Magnetic moments of ScHfCr4 (P-3m1)

The starting structure is that of TiTaFe4 (P-3m1), with Fe replaced by Cr, Ti replaced by Hf, and Ta replaced by Sc.

Method
VASP relaxed the atoms and the lattice in PBE, with PBE PAW potentials (Sc_sv, Cr_pv, Hf_pv), a 520 eV cutoff, Gaussian smearing of 0.1 eV and 6×6×3 k-points along the computed cell's own vectors. The spins are collinear and spin–orbit coupling is left out, so no moment has an orbital part. An atom's moment is the part within a sphere round it, so the atoms' moments needn't add up to the cell's.

Computing times, on virtual CPUs of a shared Intel Xeon server
Method | k-points | Work | Runs | Total CPU time
PBE (VASP) | 6×6×3 | 1 cell of 12 atoms, relaxed | 6 | 7.8 h
A total includes any relaxation, mostly from another method's geometry, and further runs for band edges, spin states, other properties or references, whose cells and meshes can differ.

The PBE formation energy is against the pure elements, each relaxed by the same method, and has no fitted corrections. In a test on known compounds, such values lay typically 0.05 eV per atom from measured enthalpies, and over 0.18 in one case of ten.

Structure
The crystal is trigonal, P-3m1 (No. 164), with a = 5.031 Å, c = 8.135 Å. These and the sites are of the conventional cell, and the computed one has 12 atoms.

Element | Site | Position | Spin moment in PBE (μB)
Sc | 2d | 1/3, 2/3, 0.4387 | 0.00
Cr | 1b | 0, 0, 1/2 | 0.00
Cr | 1a | 0, 0, 0 | 0.00
Cr | 6i | 0.3385, 0.1692, 0.2483 | 0.00
Hf | 2d | 1/3, 2/3, 0.0620 | 0.00

Results
Property | Method and value
Net spin moment of the 12-atom cell | PBE gives 0.00 μB
Formation energy | PBE gives 0.035 eV/atom
Volume | PBE gives 14.86 Å³ per atom

In PBE the state given has no atom with a moment of 0.1 μB or more, and no gap or one of under 0.1 eV. Its spins started with sizes of 3 μB on Cr. The crystal was first relaxed from a start with parallel spins, and two other patterns of signs were then tried at that geometry. Both ended with much the same moments as the first. An order that wasn't tried may lie lower. The relaxation kept the symmetry of the atoms and their starting spins. Any distortions of under 0.02 Å were then averaged out.

As the formation energy is positive, the crystal is unstable against its elements in this method.